Nb3CrP3 (Cmcm)

The starting structure is that of Nb4As3 (Cmcm), with the Nb on one of its sites replaced by Cr, and As replaced by P.

VASP relaxed the atoms and the lattice in PBE, with PBE PAW potentials (P, Cr_pv, Nb_pv), a 520 eV cutoff, Gaussian smearing of 0.1 eV and 8×8×2 k-points along the computed cell's own vectors. The spins are collinear and spin–orbit coupling is left out, so no moment has an orbital part. An atom's moment is the part within a sphere round it, so the atoms' moments needn't add up to the cell's. In a test, such moments on V to Ni lay typically 0.2 to 0.4 μB from measured ordered moments. In a test, a search of spin orders like the one below ended with antiparallel spins for three in four known antiferromagnets, and with parallel ones for seven in eight ferromagnets.

Computing times, on virtual CPUs of a shared server
Method | k-points | Work | Runs | Total CPU time
PBE (VASP) | 8×8×2 | 1 cell of 28 atoms, relaxed | 6 | 18 h
A total includes any relaxation, mostly from another method's geometry, and further runs for band edges, spin states, other properties or references, whose cells and meshes can differ.

The PBE formation energy is against the pure elements, each relaxed by the same method, and has no fitted corrections. In a test on known compounds, such values lay typically 0.05 eV per atom from measured enthalpies, and over 0.18 in one case of ten. It doesn't show whether the crystal is stable against other compounds.

The crystal is orthorhombic (Cmcm). Its 28-atom cell in JSON:
{"lattice_angstrom": [[-3.3989, 0.0, 0.0], [-1.6994, 6.9074, 0.0], [0.0, 0.0, -18.583]], "species": ["P", "P", "P", "P", "P", "P", "P", "P", "P", "P", "P", "P", "Cr", "Cr", "Cr", "Cr", "Nb", "Nb", "Nb", "Nb", "Nb", "Nb", "Nb", "Nb", "Nb", "Nb", "Nb", "Nb"], "fractional": [[0.8982, 0.2035, 0.8811], [0.1018, 0.7965, 0.1189], [0.1018, 0.7965, 0.3811], [0.8982, 0.2035, 0.6189], [0.8369, 0.3263, 0.081], [0.1631, 0.6737, 0.919], [0.1631, 0.6737, 0.581], [0.8369, 0.3263, 0.419], [0.7044, 0.5913, 0.25], [0.2956, 0.4087, 0.75], [0.4119, 0.1761, 0.25], [0.5881, 0.8239, 0.75], [0.74, 0.52, 0.8316], [0.26, 0.48, 0.1684], [0.26, 0.48, 0.3316], [0.74, 0.52, 0.6684], [0.5358, 0.9283, 0.8762], [0.4642, 0.0717, 0.1238], [0.4642, 0.0717, 0.3762], [0.5358, 0.9283, 0.6238], [0.6647, 0.6705, 0.0265], [0.3353, 0.3295, 0.9735], [0.3353, 0.3295, 0.5265], [0.6647, 0.6705, 0.4735], [0.0, 0.0, 0.0], [0.0, 0.0, 0.5], [0.0594, 0.8813, 0.25], [0.9406, 0.1187, 0.75]]}

Spin moments in μB, in the same order of atoms:
PBE: −0.03 −0.03 −0.03 −0.03 −0.02 −0.02 −0.02 −0.02 −0.11 −0.11 −0.04 −0.04 2.29 2.29 2.29 2.29 0.06 0.06 0.06 0.06 0.10 0.10 0.10 0.10 −0.03 −0.03 −0.02 −0.02

Net spin moment of the 28-atom cell: PBE gives 9.72 μB
Formation energy: PBE gives −0.767 eV/atom
Volume: PBE gives 15.58 Å³ per atom

In PBE the state given has parallel spins, and no gap or one of under 0.1 eV. Its spins started with sizes of 3 μB on Cr. The crystal was first relaxed from a start with parallel spins, and two other patterns of signs were then tried at that geometry. The first state is the one given. The nearest other had antiparallel spins that cancel, and lay 9 meV per atom of Cr above it. So small a difference leaves the true order open. The relaxation kept the symmetry of the atoms and their starting spins. Any distortions of under 0.02 Å were then averaged out.